Relaxed structures: GeTe

Biaxial strain was applied to GeTe in the (0001) plane. Positive strain is tensile. The atoms and the rest of the lattice relaxed, so that the only stress is the imposed one.

GeTe (R3m), -2% biaxial strain in the (0001) plane, relaxed in rSCAN (VASP):
{"group": "R3m", "cell": {"a": 4.108, "c": 11.396}, "sites": [["Ge", "3a", 0, 0, 0.0085], ["Te", "3a", 0, 0, 0.4705]]}

GeTe (R3m), -1% biaxial strain in the (0001) plane, relaxed in rSCAN (VASP):
{"group": "R3m", "cell": {"a": 4.15, "c": 11.238}, "sites": [["Ge", "3a", 0, 0, 0.9918], ["Te", "3a", 0, 0, 0.5292]]}

GeTe (R3m), +1% biaxial strain in the (0001) plane, relaxed in PBE (GPAW):
{"group": "R3m", "cell": {"a": 4.261, "c": 10.761}, "sites": [["Ge", "3a", 0, 0, 0.9951], ["Te", "3a", 0, 0, 0.5259]]}

GeTe (R3m), +1% biaxial strain in the (0001) plane, relaxed in rSCAN (VASP):
{"group": "R3m", "cell": {"a": 4.234, "c": 10.982}, "sites": [["Ge", "3a", 0, 0, 0.9921], ["Te", "3a", 0, 0, 0.5289]]}

GeTe (R3m), +2% biaxial strain in the (0001) plane, relaxed in PBE (GPAW):
{"group": "R3m", "cell": {"a": 4.303, "c": 10.662}, "sites": [["Ge", "3a", 0, 0, 0.0049], ["Te", "3a", 0, 0, 0.4741]]}

GeTe (R3m), +2% biaxial strain in the (0001) plane, relaxed in rSCAN (VASP):
{"group": "R3m", "cell": {"a": 4.276, "c": 10.873}, "sites": [["Ge", "3a", 0, 0, 0.9922], ["Te", "3a", 0, 0, 0.5288]]}

GeTe (R3m), +2% biaxial strain in the (0001) plane, other dimensions held, relaxed in PBE (GPAW):
{"group": "R3m", "cell": {"a": 4.303, "c": 10.865}, "sites": [["Ge", "3a", 0, 0, 0.0063], ["Te", "3a", 0, 0, 0.4727]]}

GeTe (R3m), +2% biaxial strain in the (0001) plane, other dimensions held, relaxed in rSCAN (VASP):
{"group": "R3m", "cell": {"a": 4.276, "c": 11.104}, "sites": [["Ge", "3a", 0, 0, 0.9908], ["Te", "3a", 0, 0, 0.5302]]}
